Trigonal Sc3Pt2Au from first principles

This crystal was built from ScAu (Pm-3m) by replacing 66.7% of the Au by Pt in an ordered pattern.

How was it computed?
The geometry is from PBEsol (VASP, 450 eV cutoff) under symmetry constraints.

Computing times, on virtual CPUs of a shared Intel Xeon server
Method | k-points | One run
PBEsol (VASP) | 9×9×7 | 91 s on 1 CPU
One run is the wall time to compute the 6-atom cell from scratch, at fixed geometry with those k-points, plus any analysis of its bands, orbitals and charges, which differs between methods.

The thermal expansion is from quasi-harmonic theory to first order, for the perfect crystal. Against 85 measured crystals, PBEsol's mean coefficient was typically 8% off in insulators and 12% in metals, mostly too low, and one time in ten a quarter off or more. The phonons were computed in supercells, with k-meshes of their own and a smearing of 0.3 eV. The heat capacity is that of harmonic phonons and any free electrons at the static lattice, with the work of expansion. Against 97 measured crystals, PBEsol's heat capacity was typically 1.5% off, and one time in ten 5% or more.

Where are the atoms?
The crystal is trigonal (P-3m1). Its primitive cell in extended XYZ format, in Å:
6
Lattice="3.2872 0 3.2872 0 3.2872 3.2872 -3.3036 -3.3036 3.3036" pbc="T T T"
Sc -1.679 -1.679 4.966
Sc 1.641 1.641 4.933
Sc -1.63 -1.63 1.63
Pt -0.014 -0.014 0.014
Pt 0.008 0.008 3.279
Au -0.011 -0.011 6.585

What is known of its stability?
At 0 K, PBEsol finds no imaginary vibration at the zone centre. Its PBEsol energy of mixing from ScAu and ScPt in the Pm-3m structure is +5 meV/atom.

What does the calculation predict?
Method | Formation energy (eV/atom) | Volume per atom (Å³) | Mean linear thermal expansion coefficient at 300 K (10⁻⁶/K) | Heat capacity at constant pressure at 300 K (J/(K·mol of atoms))
PBEsol | −1.072 | 17.85 | 13.6 | 25.1

It has no band gap in PBEsol.